Relaxed structures: CoNi3Cu4

In CoNi3Cu4, every Ni atom was replaced by Ti or Ru. Each began in the structure of CoNi3Cu4, and the atoms and the lattice relaxed within its symmetry.

CoNi3Cu4 (P4mm), spin-polarized, relaxed in PBEsol (VASP):
{"group": "P4mm", "cell": {"a": 3.509, "c": 7.054}, "sites": [["Co", "1a", 0, 0, 0.0106], ["Cu", "1a", 0, 0, 0.4958], ["Cu", "1b", 0.5, 0.5, 0.4951], ["Cu", "2c", 0, 0.5, 0.7539], ["Ni", "1b", 0.5, 0.5, 0.0061], ["Ni", "2c", 0, 0.5, 0.2423]]}

CoNi3Cu4 (P4mm), spin-polarized, relaxed in OFR2 (VASP):
{"group": "P4mm", "cell": {"a": 3.505, "c": 7.063}, "sites": [["Co", "1a", 0, 0, 0.0101], ["Cu", "1a", 0, 0, 0.4958], ["Cu", "1b", 0.5, 0.5, 0.4951], ["Cu", "2c", 0, 0.5, 0.7532], ["Ni", "1b", 0.5, 0.5, 0.0061], ["Ni", "2c", 0, 0.5, 0.2432]]}

CoTi3Cu4 (P4mm), relaxed in PBEsol (VASP):
{"group": "P4mm", "cell": {"a": 3.619, "c": 7.821}, "sites": [["Co", "1a", 0, 0, 0.9831], ["Cu", "1a", 0, 0, 0.5181], ["Cu", "1b", 0.5, 0.5, 0.515], ["Cu", "2c", 0, 0.5, 0.7429], ["Ti", "1b", 0.5, 0.5, 0.9794], ["Ti", "2c", 0, 0.5, 0.2593]]}

CoTi3Cu4 (P4mm), relaxed in OFR2 (VASP):
{"group": "P4mm", "cell": {"a": 3.644, "c": 7.763}, "sites": [["Co", "1a", 0, 0, 0.9824], ["Cu", "1a", 0, 0, 0.5185], ["Cu", "1b", 0.5, 0.5, 0.5159], ["Cu", "2c", 0, 0.5, 0.7423], ["Ti", "1b", 0.5, 0.5, 0.9786], ["Ti", "2c", 0, 0.5, 0.2599]]}

CoRu3Cu4 (P4mm), relaxed in r2SCAN (VASP):
{"group": "P4mm", "cell": {"a": 3.728, "c": 7.06}, "sites": [["Co", "1a", 0, 0, 0.0051], ["Cu", "1a", 0, 0, 0.5093], ["Cu", "1b", 0.5, 0.5, 0.5113], ["Cu", "2c", 0, 0.5, 0.7462], ["Ru", "1b", 0.5, 0.5, 0.9996], ["Ru", "2c", 0, 0.5, 0.2411]]}

CoRu3Cu4 (P4mm), relaxed in PBEsol (VASP):
{"group": "P4mm", "cell": {"a": 3.706, "c": 7.044}, "sites": [["Co", "1a", 0, 0, 0.0052], ["Cu", "1a", 0, 0, 0.5085], ["Cu", "1b", 0.5, 0.5, 0.5105], ["Cu", "2c", 0, 0.5, 0.7466], ["Ru", "1b", 0.5, 0.5, 0.9997], ["Ru", "2c", 0, 0.5, 0.2415]]}

CoTi3Cu4 (P4mm), held on the lattice of CoNi3Cu4, relaxed in r2SCAN (VASP):
{"group": "P4mm", "cell": {"a": 3.522, "c": 7.118}, "sites": [["Co", "1a", 0, 0, 0.979], ["Cu", "1a", 0, 0, 0.5203], ["Cu", "1b", 0.5, 0.5, 0.5171], ["Cu", "2c", 0, 0.5, 0.7411], ["Ti", "1b", 0.5, 0.5, 0.9799], ["Ti", "2c", 0, 0.5, 0.2608]]}

CoTi3Cu4 (P4mm), held on the lattice of CoNi3Cu4, relaxed in PBEsol (VASP):
{"group": "P4mm", "cell": {"a": 3.509, "c": 7.054}, "sites": [["Co", "1a", 0, 0, 0.9797], ["Cu", "1a", 0, 0, 0.5194], ["Cu", "1b", 0.5, 0.5, 0.5158], ["Cu", "2c", 0, 0.5, 0.7419], ["Ti", "1b", 0.5, 0.5, 0.981], ["Ti", "2c", 0, 0.5, 0.2602]]}
